Crystal record: CrFBr2 (Immm)

This crystal was derived from CrFCl2 (Immm) by replacing Cl by Br.

rev-vdW-DF2: plane-wave DFT (VASP), gave the structure
G0W0@HSE06: many-body GW (VASP), at the rev-vdW-DF2 geometry
TM: meta-GGA DFT (VASP), at the rev-vdW-DF2 geometry

Computing times, on virtual CPUs of a shared Intel Xeon server
Method | k-points | One run
rev-vdW-DF2 (VASP) | 12×12×12 | not given
TM (VASP) | 12×12×12 | not given
HSE12 (VASP) | 5×5×5 | not given
HSE06 (VASP) | 7×7×7 | not given
G0W0@HSE06 (VASP) | 4×4×4 | not given
evGW@r2SCAN (VASP) | 4×4×4 | not given
RPA@r2SCAN (VASP) | n/a | not given
PBEsol+DMFT (w2dynamics) | 10×10×10 | 7 min on 8 CPUs
One run is the wall time to compute the 4-atom cell from scratch, at fixed geometry with those k-points, plus any analysis of its bands, orbitals and charges, which differs between methods. Semilocal runs correct the energies, forces and stresses of HSE12 (VASP) for a coarse k-mesh, and a single run's time leaves them out. The RPA's time for a cell covers about twenty starts of its program, on the primitive cell and several k-meshes, which count as one run. DMFT's k-points and times are for primitive cells, which can have fewer atoms, and one run covers its bands and all the iterations of its loop.

The G0W0@HSE06 gap is rough, as its basis and k-mesh aren't fully converged. The formation energy's elemental references include the Br2 molecule. TM is Tao and Mo's meta-GGA, which comes from an expansion of the density matrix. TM typically makes a semiconductor's gap 1.0 eV too narrow. The spins were started parallel, and another order may lie lower.

The crystal is orthorhombic (Immm). Its primitive cell in POSCAR format:
CrFBr2
1.0
0 -3.5792 0
-3.8675 0 0
1.9338 1.7896 -6.211
F Br Cr
1 2 1
Direct
0 0.5 0
0.3596 0.8596 0.7192
0.6404 0.1404 0.2808
0 0 0

The RPA's numerical error is about 5 meV per atom in a crystal with a clear gap and 15 in one without (40 in a magnetic metal), or at times three times that, so it doesn't resolve smaller differences. Its formation energies count from magnetic elements whose own energies can be 0.1 to 0.2 eV per atom off. In RPA@r2SCAN (VASP), at the rev-vdW-DF2 geometry and so with some strain energy, this crystal's formation energy from the elements is −1.680 eV/atom.

Property | Method and value
Band gap (eV) | rev-vdW-DF2 gives 0.55, G0W0@HSE06 gives 3.77, TM gives 1.07
Formation energy (eV/atom) | rev-vdW-DF2 gives −1.555
Spin moment per atom (μB) | rev-vdW-DF2 gives 0.75, TM gives 0.75
Volume per atom (Å³) | rev-vdW-DF2 gives 21.49

In rev-vdW-DF2 the valence edge is mainly Br p and Cr d; the conduction edge is mainly Cr d. evGW@r2SCAN tends to overestimate gaps. The self-consistent evGW@r2SCAN in the program VASP gives a band gap of 4.38 eV. Dynamical mean-field theory (PBEsol+DMFT in w2dynamics; U = 5.7 eV and J = 0.7 eV on Cr d; a static U of 3 eV on Br p and 12 eV on F p) describes the paramagnet at 600 K. Such results depend on U and J, and a gap is typically 0.6 eV off. The paramagnet is an insulator, whose states are 55% Cr d just below the gap and 67% just above. It has a gap of about 1.8 eV and unscreened d moments of up to 3.1 μB.